Relaxed structures: Cu2SSe

Hydrostatic pressure was applied to Cu2SSe. The atoms and the lattice relaxed at each pressure.

Cu2SSe (P-6m2), unstable to distortion according to a learned potential, relaxed in PBE (GPAW):
{"group": "P-6m2", "cell": {"a": 3.937, "c": 17.064}, "sites": [["Cu", "1d", "1/3", "2/3", 0.5], ["Cu", "1e", "2/3", "1/3", 0], ["Cu", "2h", "1/3", "2/3", 0.1388], ["Cu", "2i", "2/3", "1/3", 0.354], ["S", "1c", "1/3", "2/3", 0], ["S", "2g", 0, 0, 0.1768], ["Se", "1f", "2/3", "1/3", 0.5], ["Se", "2g", 0, 0, 0.3106]]}

Cu2SSe (P-6m2), at 3 GPa, relaxed in PBE (GPAW):
{"group": "P-6m2", "cell": {"a": 3.892, "c": 16.795}, "sites": [["Cu", "1d", "1/3", "2/3", 0.5], ["Cu", "1e", "2/3", "1/3", 0], ["Cu", "2h", "1/3", "2/3", 0.1392], ["Cu", "2i", "2/3", "1/3", 0.3542], ["S", "1c", "1/3", "2/3", 0], ["S", "2g", 0, 0, 0.1762], ["Se", "1f", "2/3", "1/3", 0.5], ["Se", "2g", 0, 0, 0.311]]}

Cu2SSe (P-6m2), at 6 GPa, relaxed in PBE (GPAW):
{"group": "P-6m2", "cell": {"a": 3.854, "c": 16.57}, "sites": [["Cu", "1d", "1/3", "2/3", 0.5], ["Cu", "1e", "2/3", "1/3", 0], ["Cu", "2h", "1/3", "2/3", 0.1395], ["Cu", "2i", "2/3", "1/3", 0.3543], ["S", "1c", "1/3", "2/3", 0], ["S", "2g", 0, 0, 0.1756], ["Se", "1f", "2/3", "1/3", 0.5], ["Se", "2g", 0, 0, 0.3113]]}

Cu2SSe (P-6m2), at 9 GPa, relaxed in PBE (GPAW):
{"group": "P-6m2", "cell": {"a": 3.822, "c": 16.374}, "sites": [["Cu", "1d", "1/3", "2/3", 0.5], ["Cu", "1e", "2/3", "1/3", 0], ["Cu", "2h", "1/3", "2/3", 0.1398], ["Cu", "2i", "2/3", "1/3", 0.3542], ["S", "1c", "1/3", "2/3", 0], ["S", "2g", 0, 0, 0.1751], ["Se", "1f", "2/3", "1/3", 0.5], ["Se", "2g", 0, 0, 0.3115]]}

Cu2SSe (P-6m2), at 12 GPa, relaxed in PBE (GPAW):
{"group": "P-6m2", "cell": {"a": 3.794, "c": 16.201}, "sites": [["Cu", "1d", "1/3", "2/3", 0.5], ["Cu", "1e", "2/3", "1/3", 0], ["Cu", "2h", "1/3", "2/3", 0.1402], ["Cu", "2i", "2/3", "1/3", 0.3541], ["S", "1c", "1/3", "2/3", 0], ["S", "2g", 0, 0, 0.1746], ["Se", "1f", "2/3", "1/3", 0.5], ["Se", "2g", 0, 0, 0.3117]]}
